Relaxed structures: Li2TiMoO6

Biaxial strain was applied to Li2TiMoO6 in the (11-20) plane. Positive strain is tensile. The atoms and the rest of the lattice relaxed, so that the only stress is the imposed one.

Li2TiMoO6 (R3), -3% biaxial strain in the (11-20) plane, relaxed in PBE (Quantum ESPRESSO):
10
Lattice="-3.8553 2.62 2.5831 -0.4734 5.2691 -0.0314 -3.8666 2.6497 -2.6304" pbc="T T T"
O -4.799 6.432 -1.653
O -4.553 3.824 -1.001
O -2.441 5.538 -0.66
Li -1.865 2.369 -0.049
Ti -0.491 5.193 -0.04
Mo -4.125 5.259 0.005
Li -5.842 7.532 -0.023
O -6.018 5.523 0.579
O -3.979 7.118 0.878
O -3.703 4.5 1.574

Li2TiMoO6 (R3), -1.5% biaxial strain in the (11-20) plane, relaxed in PBE (Quantum ESPRESSO):
10
Lattice="-3.9175 2.6678 2.5663 -0.4807 5.3505 -0.0167 -3.9237 2.6833 -2.5918" pbc="T T T"
O -4.876 6.549 -1.597
O -4.629 3.906 -0.985
O -2.492 5.6 -0.635
Li -1.887 2.412 -0.024
Mo -4.176 5.348 0.001
Li -5.921 7.627 -0.017
Ti -8.308 10.637 -0.046
O -6.118 5.598 0.593
O -4.048 7.216 0.9
O -3.786 4.569 1.575

Li2TiMoO6 (R3), +1.5% biaxial strain in the (11-20) plane, relaxed in PBE (Quantum ESPRESSO):
10
Lattice="-4.0433 2.7651 2.5462 -0.4954 5.5135 0.0182 -4.0367 2.749 -2.5182" pbc="T T T"
O -5.023 6.778 -1.484
O -4.775 4.072 -0.948
O -2.599 5.735 -0.59
Li -1.933 2.497 0.022
Mo -4.279 5.521 0.003
Li -6.09 7.81 0.027
Ti -8.506 10.979 0.047
O -6.323 5.759 0.634
O -4.177 7.415 0.962
O -3.944 4.709 1.584

Li2TiMoO6 (R3), +3% biaxial strain in the (11-20) plane, relaxed in PBE (Quantum ESPRESSO):
10
Lattice="-4.1066 2.8156 2.5436 -0.5027 5.595 0.0407 -4.0929 2.7801 -2.4821" pbc="T T T"
O -5.092 6.89 -1.422
O -4.845 4.158 -0.927
O -2.653 5.808 -0.566
Li -1.956 2.535 0.043
Mo -4.334 5.605 0.011
Ti -8.106 5.551 0.06
Li -6.18 7.891 0.069
O -6.427 5.845 0.662
O -4.239 7.52 1.003
O -4.018 4.781 1.595

Li2TiMoO6 (R3), +3% biaxial strain in the (11-20) plane, other dimensions held, relaxed in PBE (Quantum ESPRESSO):
10
Lattice="-4.0997 2.7978 2.5541 -0.5027 5.5949 0 -4.0997 2.7978 -2.5541" pbc="T T T"
O -5.082 6.906 -1.514
O -4.83 4.173 -1
O -2.654 5.823 -0.601
Li -1.964 2.537 0.014
Mo -4.334 5.603 -0.019
Li -6.165 7.89 0.009
Ti -8.621 11.125 0.015
O -6.426 5.84 0.592
O -4.258 7.509 0.956
O -4.018 4.772 1.548
